HgSiN2 (R3m)

The starting structure is that of GaAs (F-43m), with Ga replaced by equal parts of Hg and Si and As replaced by N in one ordered arrangement.

Method
Structure relaxed by PBEsol in the program VASP. Relaxed separately: the machine-learned potential PET-MAD-S 1.6.

Computing times, on virtual CPUs of a shared server
Method | k-points | One run
PBEsol (VASP) | 14×14×14 | 4.6 min on 1 CPU
r2SCAN (VASP) | 14×14×14 | 23 min on 1 CPU
PET-MAD-S 1.6 | n/a | under 1 s on 1 CPU
One run is the wall time to compute the 4-atom cell from scratch, at fixed geometry with those k-points, plus any analysis of its bands, orbitals and charges, which differs between methods.

The density of states is a broadened average over interpolated bands, and can be 20% or more from the value at the Fermi level itself. The orbitals' densities at the program's own Fermi level add up to more than the PBEsol density of states. Two such values in three are over 10% too low, and some by half.

Properties
Property | PBEsol | PET-MAD-S 1.6
Formation energy (eV/atom) | 0.102 | 0.130
Volume per atom (Å³) | 12.38 | 12.29
Bulk modulus (GPa) | n/a | 160
Density of states at E_F (states/eV per atom) | 0.08 | n/a
Highest phonon at Γ (cm⁻¹) | n/a | 1065

It has no band gap in PBEsol, and the states at the Fermi level are mainly N p. Local-orbital LDA in the program SIESTA disagrees on the formation energy, giving −0.387 eV/atom.

Stability
At 0 K, local-orbital LDA in the program SIESTA finds no imaginary vibration at the zone centre. In PBEsol it is unstable against its elements.

Structure
The crystal is trigonal (R3m). Its primitive cell in extended XYZ format, in Å:
4
Lattice="-1.5604 2.7027 0 1.5604 2.7027 0 -1.5604 -0.9009 -5.8703" pbc="T T T"
N -1.56 2.703 -1.745
N -1.56 0.901 -5.354
Si -1.56 2.703 -0.112
Hg -1.56 0.901 -3.063